Relaxed structures: PtNiAgAl3

One point defect at a time was put into PtNiAgAl3: Pt vacancy; Ag interstitial. The perfect cell has 24 atoms. Its lattice was held, and the atoms relaxed.

PtNiAgAl3 (P3m1), relaxed in PBEsol:
{"group": "P3m1", "cell": {"a": 2.883, "c": 12.051}, "sites": [["Ag", "1a", 0, 0, 0.9948], ["Al", "1b", "1/3", "2/3", 0.1787], ["Al", "1b", "1/3", "2/3", 0.5113], ["Al", "1b", "1/3", "2/3", 0.8099], ["Ni", "1a", 0, 0, 0.6616], ["Pt", "1a", 0, 0, 0.3437]]}

A neutral Pt vacancy in PtNiAgAl3 (P3m1), 24-atom cell, relaxed in r2SCAN:
{"group": "P3m1", "cell": {"a": 5.765, "c": 12.14}, "sites": [["Ag", "1a", 0, 0, 0.0063], ["Ag", "3d", 0.0011, 0.5006, 0.0031], ["Al", "1c", "2/3", "1/3", 0.1912], ["Al", "1c", "2/3", "1/3", 0.4904], ["Al", "1c", "2/3", "1/3", 0.8187], ["Al", "3d", 0.1605, 0.321, 0.814], ["Al", "3d", 0.1658, 0.3317, 0.4925], ["Al", "3d", 0.1659, 0.3319, 0.1926], ["Ni", "1a", 0, 0, 0.3469], ["Ni", "3d", 0.0015, 0.5008, 0.3391], ["Pt", "3d", 0.5008, 0.0016, 0.6555]]}

A neutral Pt vacancy in PtNiAgAl3 (P3m1), 24-atom cell, relaxed in PBEsol:
{"group": "P3m1", "cell": {"a": 5.766, "c": 12.051}, "sites": [["Ag", "1a", 0, 0, 0.0057], ["Ag", "3d", 0.0013, 0.5006, 0.0033], ["Al", "1c", "2/3", "1/3", 0.1908], ["Al", "1c", "2/3", "1/3", 0.4896], ["Al", "1c", "2/3", "1/3", 0.8204], ["Al", "3d", 0.1602, 0.3205, 0.8148], ["Al", "3d", 0.1652, 0.3305, 0.4928], ["Al", "3d", 0.1658, 0.3317, 0.1914], ["Ni", "1a", 0, 0, 0.3459], ["Ni", "3d", 0.0027, 0.5014, 0.3388], ["Pt", "3d", 0.501, 0.0021, 0.656]]}
